Monoclinic MgCoGa2 from first principles

The starting structure is a calculated one from the Open Quantum Materials Database.

Method
The geometry is from r2SCAN (our DFT code, 500 eV cutoff) under symmetry constraints. Values from PBEsol (our DFT code) and the machine-learned potential SevenNet-l3i5 follow a separate relaxation.

Computing times, on virtual CPUs of a shared AMD EPYC server
Method | k-points | One run
r2SCAN (our DFT code) | 8×5×5 | 90 s on 2 CPUs
r2SCAN (VASP) | 8×5×5 | not given
PBEsol (our DFT code) | 8×5×5 | 1.9 min on 1 CPU
TM (VASP) | 8×5×5 | not given
r2SCAN (our DFT code, second run) | 8×5×5 | 49 s on 2 CPUs
HSE06 (our DFT code) | 8×5×5 | 72 s on 12 CPUs
SevenNet-l3i5 | n/a | under 1 s on 1 CPU
One run is the wall time to compute the 16-atom cell from scratch, at fixed geometry with those k-points, plus any analysis of its bands, orbitals and charges, which differs between methods.

The properties listed below are for a state with no moment on Co. The density of states is a broadened average over interpolated bands, and can be 20% or more from the value at the Fermi level itself.

Properties
Formation energy (eV/atom): r2SCAN gives −0.226, PBEsol gives −0.311, SevenNet-l3i5 gives −0.291
Volume per atom (Å³): r2SCAN gives 14.87, PBEsol gives 14.75, SevenNet-l3i5 gives 15.37
Bulk modulus (GPa): PBEsol gives 102, SevenNet-l3i5 gives 92
Density of states within 0.4 eV of E_F (states/eV per atom): r2SCAN gives 0.35, PBEsol gives 0.39
Shear modulus (GPa): PBEsol gives 59, SevenNet-l3i5 gives 28

It has no band gap in r2SCAN.

Stability
At 0 K, PBEsol finds no imaginary vibration at the zone centre.

Structure
The crystal is monoclinic (P21/c). Its primitive cell in POSCAR format:
MgCoGa2
1.0
5.1125 0 -0.0124
0 7.1855 0
-4.6326 0 6.4856
Mg Co Ga
4 4 8
Direct
0.1818 0.0442 0.2974
0.8182 0.9558 0.7026
0.8182 0.5442 0.2026
0.1818 0.4558 0.7974
0.2897 0.1042 0.6936
0.7103 0.8958 0.3064
0.7103 0.6042 0.8064
0.2897 0.3958 0.1936
0.2187 0.7208 0.0796
0.7813 0.2792 0.9204
0.7813 0.2208 0.4204
0.2187 0.7792 0.5796
0.387 0.1412 0.0343
0.613 0.8588 0.9657
0.613 0.6412 0.4657
0.387 0.3588 0.5343